Relaxed structures: In9Sn2Bi

One point defect at a time was put into In9Sn2Bi: In vacancy (site 1 of 4); Bi-on-Sn antisite; C interstitial. The perfect cell has 24 atoms. Its lattice was held, and the atoms relaxed.

In9Sn2Bi (P4/mmm), relaxed in r2SCAN:
{"group": "P4/mmm", "cell": {"a": 4.904, "c": 13.549}, "sites": [["Bi", "1c", 0.5, 0.5, 0], ["In", "1a", 0, 0, 0], ["In", "2e", 0, 0.5, 0.5], ["In", "2g", 0, 0, 0.3358], ["In", "4i", 0, 0.5, 0.1709], ["Sn", "2h", 0.5, 0.5, 0.3393]]}

In9Sn2Bi (P4/mmm), relaxed in r2SCAN+D3(BJ)-ATM:
{"group": "P4/mmm", "cell": {"a": 4.877, "c": 13.452}, "sites": [["Bi", "1c", 0.5, 0.5, 0], ["In", "1a", 0, 0, 0], ["In", "2e", 0, 0.5, 0.5], ["In", "2g", 0, 0, 0.336], ["In", "4i", 0, 0.5, 0.1711], ["Sn", "2h", 0.5, 0.5, 0.3389]]}

A neutral In vacancy (site 1 of 4) in In9Sn2Bi (P4/mmm), 24-atom cell, relaxed in r2SCAN:
{"group": "I4/mmm", "cell": {"a": 6.936, "c": 27.098}, "sites": [["Bi", "4c", 0, 0.5, 0], ["In", "2b", 0, 0, 0.5], ["In", "4e", 0, 0, 0.1653], ["In", "4e", 0, 0, 0.3345], ["In", "8f", 0.25, 0.25, 0.25], ["In", "16m", 0.2481, 0.2481, 0.0834], ["Sn", "8g", 0, 0.5, 0.1692]]}

A neutral In vacancy (site 1 of 4) in In9Sn2Bi (P4/mmm), 24-atom cell, relaxed in PBEsol:
{"group": "I4/mmm", "cell": {"a": 6.845, "c": 26.96}, "sites": [["Bi", "4c", 0, 0.5, 0], ["In", "2b", 0, 0, 0.5], ["In", "4e", 0, 0, 0.1664], ["In", "4e", 0, 0, 0.3348], ["In", "8f", 0.25, 0.25, 0.25], ["In", "16m", 0.2469, 0.2469, 0.083], ["Sn", "8g", 0, 0.5, 0.168]]}

A neutral In vacancy (site 1 of 4) in In9Sn2Bi (P4/mmm), 24-atom cell, relaxed in r2SCAN+D3(BJ)-ATM:
{"group": "I4/mmm", "cell": {"a": 6.898, "c": 26.904}, "sites": [["Bi", "4c", 0, 0.5, 0], ["In", "2b", 0, 0, 0.5], ["In", "4e", 0, 0, 0.1659], ["In", "4e", 0, 0, 0.3347], ["In", "8f", 0.25, 0.25, 0.25], ["In", "16m", 0.2471, 0.2471, 0.0835], ["Sn", "8g", 0, 0.5, 0.169]]}

A neutral Bi-on-Sn antisite in In9Sn2Bi (P4/mmm), 24-atom cell, relaxed in r2SCAN (doubtful: the cells may differ in a second way, such as a distortion that only some of them made, so their differences needn't come from the stated change):
{"group": "I4mm", "cell": {"a": 6.936, "c": 27.098}, "sites": [["Bi", "2a", 0, 0, 0.0131], ["Bi", "2a", 0, 0, 0.1551], ["Bi", "2a", 0, 0, 0.4846], ["In", "4b", 0, 0.5, 0.1683], ["In", "4b", 0, 0.5, 0.3328], ["In", "4b", 0, 0.5, 0.4996], ["In", "8c", 0.2282, 0.2282, 0.5846], ["In", "8c", 0.2304, 0.2304, 0.9141], ["In", "8c", 0.2311, 0.2311, 0.251], ["Sn", "2a", 0, 0, 0.3456], ["Sn", "2a", 0, 0, 0.6839], ["Sn", "2a", 0, 0, 0.8176]]}

A neutral Bi-on-Sn antisite in In9Sn2Bi (P4/mmm), 24-atom cell, relaxed in PBEsol:
{"group": "I4mm", "cell": {"a": 6.845, "c": 26.96}, "sites": [["Bi", "2a", 0, 0, 0.0027], ["Bi", "2a", 0, 0, 0.1662], ["Bi", "2a", 0, 0, 0.4959], ["In", "4b", 0, 0.5, 0.1679], ["In", "4b", 0, 0.5, 0.3327], ["In", "4b", 0, 0.5, 0.4995], ["In", "8c", 0.2431, 0.2431, 0.5844], ["In", "8c", 0.2464, 0.2464, 0.9149], ["In", "8c", 0.2492, 0.2492, 0.2507], ["Sn", "2a", 0, 0, 0.3332], ["Sn", "2a", 0, 0, 0.6709], ["Sn", "2a", 0, 0, 0.831]]}

A neutral Bi-on-Sn antisite in In9Sn2Bi (P4/mmm), 24-atom cell, relaxed in r2SCAN+D3(BJ)-ATM (doubtful: the cells may differ in a second way, such as a distortion that only some of them made, so their differences needn't come from the stated change):
{"group": "I4mm", "cell": {"a": 6.898, "c": 26.904}, "sites": [["Bi", "2a", 0, 0, 0.0114], ["Bi", "2a", 0, 0, 0.1565], ["Bi", "2a", 0, 0, 0.4866], ["In", "4b", 0, 0.5, 0.1683], ["In", "4b", 0, 0.5, 0.3328], ["In", "4b", 0, 0.5, 0.4996], ["In", "8c", 0.2296, 0.2296, 0.5846], ["In", "8c", 0.2323, 0.2323, 0.9141], ["In", "8c", 0.2338, 0.2338, 0.251], ["Sn", "2a", 0, 0, 0.3433], ["Sn", "2a", 0, 0, 0.6812], ["Sn", "2a", 0, 0, 0.8204]]}

A neutral C interstitial in In9Sn2Bi (P4/mmm), 24-atom cell, relaxed in r2SCAN (doubtful: the cells may differ in a second way, such as a distortion that only some of them made, so their differences needn't come from the stated change):
25
Lattice="-4.9044 4.9044 0 -4.9044 -4.9044 0 4.9044 0 13.5492" pbc="T T T"
In -5.086 -4.695 0.026
Bi -2.525 -2.352 0.447
In -7.071 -0.106 2.213
In -4.77 2.195 2.213
In -5.071 -2.4 2.32
In -2.476 0.195 2.32
C -3.766 3.795 3.384
Sn -2.62 -2.256 4.392
In -0.226 0.254 4.452
In -4.867 -0.009 4.677
Sn -2.697 2.725 4.974
In -2.196 -0.154 6.841
In 0.182 2.224 6.841
In -2.312 -4.738 6.904
In -0.139 -2.564 6.904
Sn -2.461 2.489 8.749
In -4.715 -0.162 8.893
In 0.198 -0.169 9.157
Sn -2.425 -2.451 9.267
In -2.37 0.218 11.067
In -0.19 2.399 11.067
In 0.121 -2.61 11.23
In 2.639 -0.092 11.23
Bi -2.863 -2.013 13.146
In 0.066 -0.038 13.306

A neutral C interstitial in In9Sn2Bi (P4/mmm), 24-atom cell, relaxed in PBEsol:
25
Lattice="-4.8403 4.8403 0 -4.8403 -4.8403 0 4.8403 0 13.48" pbc="T T T"
Bi -2.536 -2.276 0.225
In -7.079 -0.007 2.141
In -4.805 2.266 2.141
In -4.972 -2.381 2.344
In -2.431 0.16 2.344
C -3.7 3.728 3.366
Sn -2.392 -2.421 4.377
In -4.801 -0.011 4.578
In -0.157 0.185 4.588
Sn -2.546 2.574 4.839
In -2.364 -4.709 6.826
In -4.685 -2.452 6.757
In -0.103 -2.449 6.826
In -2.36 -0.127 6.757
Sn -2.354 2.382 8.776
In -4.808 -0.004 8.944
In 0.066 -0.038 9.018
Sn -2.433 -2.379 9.131
In 0.097 -2.452 11.153
In 2.48 -0.069 11.153
In -2.407 0.135 11.158
In -0.107 2.435 11.158
Bi -2.463 -2.35 13.243
In -0.007 0.035 13.343
In -0.019 -4.793 13.465

A neutral C interstitial in In9Sn2Bi (P4/mmm), 24-atom cell, relaxed in r2SCAN+D3(BJ)-ATM (doubtful: the cells may differ in a second way, such as a distortion that only some of them made, so their differences needn't come from the stated change):
25
Lattice="-4.8773 4.8773 0 -4.8773 -4.8773 0 4.8773 0 13.452" pbc="T T T"
In -5.021 -4.705 0.029
Bi -2.523 -2.326 0.401
In -7.026 -0.091 2.193
In -4.758 2.177 2.193
In -5.038 -2.398 2.305
In -2.452 0.188 2.305
C -3.738 3.766 3.35
Sn -2.566 -2.283 4.351
In -0.21 0.239 4.446
In -4.823 -0.027 4.646
Sn -2.662 2.69 4.932
In -2.318 -4.702 6.839
In -0.147 -2.531 6.839
In -2.213 -0.143 6.789
In 0.171 2.242 6.789
Sn -2.456 2.484 8.696
In -4.719 -0.13 8.84
In 0.176 -0.148 9.084
Sn -2.425 -2.424 9.191
In -2.369 0.218 11.009
In -0.19 2.398 11.009
In 0.108 -2.587 11.155
In 2.615 -0.08 11.155
Bi -2.793 -2.057 13.067
In 0.056 -0.028 13.215
